Relaxed structures from a DFT study of interstitial W in CdSe (P63mc)

They can include metastable forms and reference structures, such as a clean host or a free molecule. Learned potentials proposed many of the starting structures, and made any amorphous part.

A periodic cell (Cd24Se24W, charge +6), relaxed in HSE06:
49
Lattice="8.6326 0 -7.0431 -4.3163 7.476 -7.0431 4.3163 7.476 7.0431" pbc="T T T"
W 5.002 7.196 -12.879
Se 4.314 5.124 -7.852
Se 2.003 8.704 -7.919
Se 6.493 8.8 -7.925
Cd 8.333 2.659 -7.201
Cd 4.228 9.778 -7.101
Cd 4.221 2.646 -7.036
Cd 6.468 6.332 -7.03
Cd 2.142 6.293 -6.941
Cd 8.58 9.994 -6.898
Cd 0.077 10.095 -6.908
Se 6.87 13.901 -4.722
Se 8.651 1.745 -4.603
Se -2.074 6.16 -4.531
Se 4.413 9.846 -4.5
Se 4.323 2.637 -4.398
Se 6.426 6.253 -4.412
Se 2.192 6.369 -4.349
Se 0.164 10.015 -4.317
Se 8.578 9.974 -4.327
Cd 4.716 12.269 -3.791
Cd 6.162 1.148 -3.427
Cd 4.303 5.095 -3.43
Cd 8.562 5.392 -3.366
Cd 6.478 8.672 -3.381
Cd 2.317 8.795 -3.359
Cd -1.924 8.883 -3.406
Cd 0.522 4.804 -3.258
Cd 8.519 12.317 -3.323
Cd 2.402 13.519 -1.469
Se 4.636 12.372 -1.157
Se 8.443 4.83 -0.855
Se 10.611 8.815 -0.937
Se 4.165 5.009 -0.798
Se 0.026 5.091 -0.751
Se 2.09 8.85 -0.775
Se 6.456 8.701 -0.745
Se 1.966 1.016 -0.397
Se 0.019 12.85 -0.36
Cd 10.375 6.353 -0.266
Cd 6.349 6.199 -0.054
Cd 4.289 10.014 -0.042
Cd 2.151 6.397 0.131
Se 4.259 10.065 2.621
Se 6.676 6.21 2.832
Se 2.168 6.282 2.764
Cd 6.461 8.805 2.884
Cd 4.344 5.049 3.228
Cd 2.147 8.812 3.494

A periodic cell (Cd24Se24W, charge +5, net moment 1 μB), relaxed in HSE06:
49
Lattice="8.6326 0 -7.0431 -4.3163 7.476 -7.0431 4.3163 7.476 7.0431" pbc="T T T"
W 4.885 7.138 -12.736
Se 1.931 8.761 -7.891
Se 6.468 8.838 -7.872
Se 4.315 5.091 -7.83
Cd 8.392 2.72 -7.228
Cd 4.174 9.797 -7.068
Cd 4.216 2.592 -7.029
Cd 2.153 6.332 -6.984
Cd 6.462 6.354 -7.026
Cd 8.562 10.144 -6.926
Se 6.891 13.915 -4.674
Se 8.654 1.94 -4.635
Se 4.417 9.827 -4.462
Se 4.32 2.586 -4.392
Se -2.123 6.187 -4.431
Se 6.468 6.173 -4.403
Se 2.225 6.378 -4.377
Se 8.573 9.94 -4.337
Se 0.112 10.031 -4.274
Cd 4.725 12.264 -3.779
Cd 10.768 8.786 -3.529
Cd 6.328 1.282 -3.419
Cd 4.299 5.049 -3.442
Cd 8.636 5.222 -3.45
Cd 6.493 8.604 -3.393
Cd 2.274 8.806 -3.353
Cd -2.016 8.931 -3.37
Cd 0.499 4.824 -3.348
Cd 8.54 12.264 -3.299
Cd 2.462 13.656 -1.525
Se 4.629 12.386 -1.151
Se 8.513 4.842 -0.885
Se 10.648 8.823 -0.913
Se 4.163 4.96 -0.808
Se 0.012 5.155 -0.84
Se 6.439 8.671 -0.759
Se 2.057 8.875 -0.763
Se 0.104 12.844 -0.482
Se 1.88 0.991 -0.355
Cd 10.499 6.322 -0.308
Cd 6.366 6.146 -0.086
Cd 4.278 10.01 -0.061
Cd 2.167 6.398 0.092
Cd 4.16 2.532 0.168
Se 4.266 10.032 2.614
Se 6.708 6.164 2.733
Se 2.209 6.264 2.739
Cd 6.462 8.752 2.901
Cd 4.379 5.06 3.402

A periodic cell (Cd24Se24W, charge +5, net moment 1 μB), relaxed in DD-RSH-CAM:
49
Lattice="8.6326 0 -7.0431 -4.3163 7.476 -7.0431 4.3163 7.476 7.0431" pbc="T T T"
W 4.893 7.135 -12.737
Se 1.93 8.763 -7.89
Se 6.468 8.844 -7.869
Se 4.321 5.097 -7.825
Cd 8.392 2.731 -7.234
Cd 4.172 9.796 -7.06
Cd 4.219 2.596 -7.028
Cd 2.159 6.334 -6.982
Cd 6.463 6.364 -7.022
Cd 8.561 10.146 -6.926
Se 6.894 13.914 -4.686
Se 8.653 1.941 -4.643
Se 4.416 9.82 -4.459
Se 4.323 2.589 -4.387
Se -2.109 6.179 -4.427
Se 6.469 6.17 -4.402
Se 2.228 6.382 -4.378
Se 8.568 9.941 -4.338
Se 0.112 10.031 -4.278
Cd 4.719 12.262 -3.787
Cd 8.634 5.204 -3.455
Cd 10.764 8.783 -3.531
Cd 6.332 1.282 -3.418
Cd 4.301 5.051 -3.439
Cd 6.495 8.6 -3.389
Cd 2.267 8.806 -3.352
Cd -2.014 8.938 -3.364
Cd 0.505 4.826 -3.347
Cd 8.536 12.268 -3.296
Cd 2.473 13.658 -1.518
Se 4.642 12.383 -1.155
Se 8.506 4.831 -0.886
Se 10.651 8.822 -0.914
Se 4.162 4.957 -0.805
Se 0.01 5.169 -0.843
Se 2.05 8.876 -0.763
Se 6.439 8.668 -0.747
Se 0.106 12.848 -0.486
Se 1.873 0.994 -0.363
Cd 10.497 6.315 -0.316
Cd 6.365 6.14 -0.078
Cd 4.275 10.011 -0.061
Cd 2.166 6.399 0.09
Cd 4.159 2.529 0.164
Se 4.258 10.036 2.614
Se 6.704 6.162 2.742
Se 2.204 6.259 2.738
Cd 6.458 8.754 2.892
Cd 4.375 5.059 3.398

A periodic cell (Cd24Se24W, charge +4, net moment 2 μB), relaxed in DD-RSH-CAM:
49
Lattice="8.6326 0 -7.0431 -4.3163 7.476 -7.0431 4.3163 7.476 7.0431" pbc="T T T"
W 4.306 7.472 -13.16
Se 4.452 4.884 -7.858
Se 2.01 8.646 -7.914
Se 6.514 8.909 -7.876
Cd -1.667 6.011 -7.111
Cd 2.342 6.194 -7.046
Cd 6.42 6.422 -7.043
Cd 4.194 9.809 -7.046
Cd 4.363 2.399 -6.91
Cd -0.09 9.954 -6.916
Cd 8.697 10.073 -6.906
Se 6.815 13.841 -4.66
Se 8.658 2.178 -4.63
Se -2.409 6.429 -4.58
Se 6.391 6.201 -4.434
Se 2.14 6.32 -4.441
Se 4.408 9.911 -4.439
Se 4.215 2.495 -4.293
Se 8.695 9.887 -4.293
Se 0.103 10.074 -4.301
Cd 0.083 4.992 -3.629
Cd 8.559 5.058 -3.634
Cd 4.154 12.317 -3.586
Cd 6.356 1.331 -3.453
Cd 4.233 5.014 -3.492
Cd 6.518 8.656 -3.466
Cd 2.238 8.764 -3.461
Cd 2.069 1.264 -3.394
Cd 10.838 8.63 -3.421
Cd -1.98 8.834 -3.416
Cd 8.697 12.304 -3.393
Se 8.316 4.761 -1.032
Se -0.027 5.34 -1.025
Se 4.636 12.294 -1.016
Se 4.162 4.912 -0.857
Se 6.589 8.624 -0.838
Se 2.179 8.856 -0.831
Se 10.986 8.565 -0.661
Se 0.042 12.766 -0.651
Se 1.897 1.12 -0.638
Cd -0.1 2.992 -0.163
Cd 10.352 5.946 -0.18
Cd 6.294 6.163 0.008
Cd 2.19 6.383 0.04
Cd 4.443 9.839 0.045
Se 2.159 6.165 2.692
Se 6.499 6.297 2.671
Se 4.268 9.979 2.697
Cd 4.367 5.078 3.606

A periodic cell (Cd24Se24W, charge +3, net moment 3 μB), relaxed in DD-RSH-CAM:
49
Lattice="8.6326 0 -7.0431 -4.3163 7.476 -7.0431 4.3163 7.476 7.0431" pbc="T T T"
W 4.318 7.476 -13.203
Se 4.42 4.885 -7.862
Se 2.014 8.664 -7.874
Se 6.498 8.873 -7.865
Cd 2.31 6.2 -7.021
Cd 6.41 6.383 -7.028
Cd 4.203 9.839 -7.029
Cd 4.385 2.392 -6.916
Cd -0.105 9.959 -6.912
Cd 8.678 10.075 -6.913
Se 8.621 2.205 -4.578
Se -2.392 6.405 -4.57
Se 6.752 13.832 -4.594
Se 6.423 6.184 -4.412
Se 2.131 6.309 -4.409
Se 4.41 9.945 -4.415
Se 4.228 2.495 -4.297
Se 8.71 9.887 -4.293
Se 0.074 10.066 -4.294
Cd 8.588 4.942 -3.669
Cd -0.017 5.04 -3.666
Cd 4.322 12.42 -3.641
Cd 4.242 5.008 -3.488
Cd 6.527 8.655 -3.481
Cd 2.232 8.779 -3.473
Cd 2.075 1.269 -3.41
Cd 6.352 1.287 -3.427
Cd -2.028 8.825 -3.417
Cd 8.657 12.327 -3.414
Cd 0.071 12.552 -3.425
Se 8.349 4.787 -1.034
Se -0.041 5.309 -1.03
Se 4.607 12.317 -1.021
Se 4.183 4.928 -0.848
Se 6.581 8.642 -0.842
Se 2.17 8.848 -0.835
Se 1.936 1.153 -0.677
Se 10.986 8.565 -0.677
Se 0.026 12.705 -0.68
Cd -0.056 2.963 -0.133
Cd 10.395 5.933 -0.128
Cd 2.591 13.517 -0.121
Cd 6.322 6.177 0.013
Cd 2.173 6.368 0.025
Cd 4.427 9.86 0.033
Se 2.165 6.155 2.68
Se 6.53 6.284 2.672
Se 4.27 9.995 2.687
Cd 2.219 8.617 3.621

A periodic cell (Cd24Se24W, charge +2, net moment 2 μB), relaxed in DD-RSH-CAM:
49
Lattice="8.6326 0 -7.0431 -4.3163 7.476 -7.0431 4.3163 7.476 7.0431" pbc="T T T"
W 4.509 7.37 -13.324
Cd 2.137 8.712 -10.514
Cd 4.341 4.891 -10.385
Se 2.021 8.633 -7.895
Se 4.377 4.865 -7.788
Se 6.488 8.911 -7.766
Cd 2.255 6.181 -6.967
Cd 6.366 6.399 -7.004
Cd 4.162 9.853 -6.981
Cd 4.475 2.334 -6.93
Cd -0.102 9.937 -6.932
Cd 8.697 10.129 -6.879
Se 8.696 2.179 -4.603
Se 6.772 13.784 -4.637
Se 6.455 6.177 -4.39
Se 2.143 6.3 -4.357
Se -2.396 6.442 -4.42
Se 4.415 9.968 -4.367
Se 4.308 2.475 -4.304
Se 8.742 9.924 -4.26
Se 0.077 10.042 -4.306
Cd 8.608 4.835 -3.693
Cd -0.098 5.085 -3.721
Cd 4.459 12.496 -3.676
Cd 4.274 4.989 -3.482
Cd 6.558 8.661 -3.494
Cd 0.073 12.538 -3.466
Cd 2.114 1.29 -3.448
Cd 2.235 8.791 -3.446
Cd -2.018 8.844 -3.312
Se -0.116 5.331 -1.058
Se 8.239 4.766 -1.05
Se 4.53 12.362 -1.009
Se 4.15 4.931 -0.839
Se 6.601 8.659 -0.842
Se 2.166 8.849 -0.809
Se -0.158 12.66 -0.763
Se 1.914 1.3 -0.745
Se 11.049 8.502 -0.728
Cd 10.317 5.909 -0.184
Cd -0.079 2.975 -0.15
Cd 2.49 13.54 -0.125
Cd 6.27 6.206 0.035
Cd 2.1 6.345 0.003
Cd 4.438 9.887 0.012
Se 2.149 6.146 2.656
Se 6.556 6.277 2.684
Se 4.296 10.011 2.662
Cd 2.25 8.613 3.616

A periodic cell (Cd24Se24W, charge +6), relaxed in DD-RSH-CAM:
49
Lattice="8.6326 0 -7.0431 -4.3163 7.476 -7.0431 4.3163 7.476 7.0431" pbc="T T T"
W 5.002 7.194 -12.88
Se 1.996 8.703 -7.922
Se 6.492 8.805 -7.925
Se 4.319 5.129 -7.849
Cd 8.33 2.672 -7.204
Cd 4.223 9.773 -7.1
Cd 4.223 2.649 -7.036
Cd 6.469 6.34 -7.023
Cd 2.144 6.294 -6.939
Cd 8.577 10.008 -6.902
Cd 0.066 10.09 -6.912
Se 6.883 13.902 -4.734
Se 8.654 1.738 -4.608
Se -2.073 6.157 -4.546
Se 4.416 9.846 -4.499
Se 4.323 2.64 -4.396
Se 6.426 6.252 -4.407
Se 2.189 6.373 -4.347
Se 0.167 10.017 -4.318
Se 8.573 9.972 -4.327
Cd 4.725 12.276 -3.807
Cd 6.166 1.149 -3.431
Cd 4.301 5.098 -3.428
Cd 8.559 5.362 -3.375
Cd 6.476 8.67 -3.373
Cd 2.318 8.798 -3.357
Cd -1.915 8.875 -3.405
Cd 0.511 4.814 -3.26
Cd 8.525 12.313 -3.32
Cd 2.419 13.515 -1.472
Se 4.652 12.365 -1.168
Se 8.436 4.821 -0.857
Se 10.614 8.813 -0.934
Se 4.159 5.009 -0.795
Se 0.025 5.104 -0.751
Se 2.087 8.858 -0.772
Se 6.458 8.694 -0.731
Se 1.957 1.012 -0.394
Se 0.023 12.86 -0.366
Cd 10.37 6.347 -0.276
Cd 6.348 6.191 -0.04
Cd 4.29 10.015 -0.04
Cd 2.151 6.403 0.136
Se 4.253 10.069 2.625
Se 6.679 6.207 2.832
Se 2.164 6.276 2.773
Cd 6.459 8.806 2.878
Cd 4.343 5.048 3.243
Cd 2.143 8.81 3.493
